Relaxed structures: ZnAl2SnN4

In ZnAl2SnN4, every Al atom was replaced by Sc or In. Each began in the structure of ZnAl2SnN4, and the atoms and the lattice relaxed within its symmetry.

ZnAl2SnN4 (I-4), relaxed in AM05 (VASP):
{"group": "I-4", "cell": {"a": 4.573, "c": 9.059}, "sites": [["Al", "2b", 0, 0, 0.5], ["Al", "2d", 0, 0.5, 0.75], ["N", "8g", 0.2184, 0.2481, 0.6264], ["Sn", "2a", 0, 0, 0], ["Zn", "2c", 0, 0.5, 0.25]]}

ZnAl2SnN4 (I-4), relaxed in r2SCAN+D3(BJ) (our DFT code):
{"group": "I-4", "cell": {"a": 4.558, "c": 9.008}, "sites": [["Al", "2b", 0, 0, 0.5], ["Al", "2d", 0, 0.5, 0.75], ["N", "8g", 0.2179, 0.249, 0.626], ["Sn", "2a", 0, 0, 0], ["Zn", "2c", 0, 0.5, 0.25]]}

ZnAl2SnN4 (I-4), relaxed in MS0 (VASP):
{"group": "I-4", "cell": {"a": 4.577, "c": 9.051}, "sites": [["Al", "2b", 0, 0, 0.5], ["Al", "2d", 0, 0.5, 0.75], ["N", "8g", 0.2157, 0.2486, 0.6262], ["Sn", "2a", 0, 0, 0], ["Zn", "2c", 0, 0.5, 0.25]]}

ZnAl2SnN4 (I-4), relaxed in LDA (CP2K):
{"group": "I-4", "cell": {"a": 4.52, "c": 8.968}, "sites": [["Al", "2b", 0, 0, 0.5], ["Al", "2d", 0, 0.5, 0.75], ["N", "8g", 0.2204, 0.25, 0.6257], ["Sn", "2a", 0, 0, 0], ["Zn", "2c", 0, 0.5, 0.25]]}

ZnSc2SnN4 (I-4), relaxed in AM05 (VASP):
{"group": "I-4", "cell": {"a": 4.802, "c": 9.64}, "sites": [["N", "8g", 0.2479, 0.2507, 0.1255], ["Sc", "2b", 0, 0, 0.5], ["Sc", "2d", 0, 0.5, 0.75], ["Sn", "2a", 0, 0, 0], ["Zn", "2c", 0, 0.5, 0.25]]}

ZnSc2SnN4 (I-4), relaxed in r2SCAN+D3(BJ) (our DFT code):
{"group": "I-4", "cell": {"a": 4.793, "c": 9.626}, "sites": [["N", "8g", 0.2466, 0.2499, 0.1252], ["Sc", "2b", 0, 0, 0.5], ["Sc", "2d", 0, 0.5, 0.75], ["Sn", "2a", 0, 0, 0], ["Zn", "2c", 0, 0.5, 0.25]]}

ZnSc2SnN4 (I-4), relaxed in MS0 (VASP):
{"group": "I-4", "cell": {"a": 4.828, "c": 9.747}, "sites": [["N", "8g", 0.246, 0.25, 0.1252], ["Sc", "2b", 0, 0, 0.5], ["Sc", "2d", 0, 0.5, 0.75], ["Sn", "2a", 0, 0, 0], ["Zn", "2c", 0, 0.5, 0.25]]}

ZnSc2SnN4 (I-4), relaxed in LDA (CP2K):
{"group": "I-4", "cell": {"a": 4.749, "c": 9.523}, "sites": [["N", "8g", 0.2461, 0.2494, 0.125], ["Sc", "2b", 0, 0, 0.5], ["Sc", "2d", 0, 0.5, 0.75], ["Sn", "2a", 0, 0, 0], ["Zn", "2c", 0, 0.5, 0.25]]}

ZnIn2SnN4 (I-4), relaxed in AM05 (VASP):
{"group": "I-4", "cell": {"a": 4.882, "c": 9.724}, "sites": [["In", "2b", 0, 0, 0.5], ["In", "2d", 0, 0.5, 0.75], ["N", "8g", 0.2338, 0.2524, 0.1265], ["Sn", "2a", 0, 0, 0], ["Zn", "2c", 0, 0.5, 0.25]]}

ZnIn2SnN4 (I-4), relaxed in r2SCAN+D3(BJ) (our DFT code):
{"group": "I-4", "cell": {"a": 4.871, "c": 9.695}, "sites": [["In", "2b", 0, 0, 0.5], ["In", "2d", 0, 0.5, 0.75], ["N", "8g", 0.233, 0.2514, 0.126], ["Sn", "2a", 0, 0, 0], ["Zn", "2c", 0, 0.5, 0.25]]}

ZnIn2SnN4 (I-4), relaxed in MS0 (VASP):
{"group": "I-4", "cell": {"a": 4.903, "c": 9.762}, "sites": [["In", "2b", 0, 0, 0.5], ["In", "2d", 0, 0.5, 0.75], ["N", "8g", 0.2333, 0.2518, 0.1262], ["Sn", "2a", 0, 0, 0], ["Zn", "2c", 0, 0.5, 0.25]]}

ZnSc2SnN4 (I-4), held on the lattice of ZnAl2SnN4, relaxed in AM05 (VASP):
{"group": "I-4", "cell": {"a": 4.574, "c": 9.059}, "sites": [["N", "8g", 0.2441, 0.7454, 0.3721], ["Sc", "2b", 0, 0, 0.5], ["Sc", "2d", 0, 0.5, 0.75], ["Sn", "2a", 0, 0, 0], ["Zn", "2c", 0, 0.5, 0.25]]}

ZnSc2SnN4 (I-4), held on the lattice of ZnAl2SnN4, relaxed in r2SCAN+D3(BJ) (our DFT code):
{"group": "I-4", "cell": {"a": 4.558, "c": 9.008}, "sites": [["N", "8g", 0.244, 0.2551, 0.1275], ["Sc", "2b", 0, 0, 0.5], ["Sc", "2d", 0, 0.5, 0.75], ["Sn", "2a", 0, 0, 0], ["Zn", "2c", 0, 0.5, 0.25]]}

ZnSc2SnN4 (I-4), held on the lattice of ZnAl2SnN4, relaxed in MS0 (VASP):
{"group": "I-4", "cell": {"a": 4.577, "c": 9.051}, "sites": [["N", "8g", 0.2421, 0.2562, 0.1281], ["Sc", "2b", 0, 0, 0.5], ["Sc", "2d", 0, 0.5, 0.75], ["Sn", "2a", 0, 0, 0], ["Zn", "2c", 0, 0.5, 0.25]]}

ZnSc2SnN4 (I-4), held on the lattice of ZnAl2SnN4, relaxed in LDA (CP2K):
{"group": "I-4", "cell": {"a": 4.52, "c": 8.968}, "sites": [["N", "8g", 0.2432, 0.2535, 0.1268], ["Sc", "2b", 0, 0, 0.5], ["Sc", "2d", 0, 0.5, 0.75], ["Sn", "2a", 0, 0, 0], ["Zn", "2c", 0, 0.5, 0.25]]}
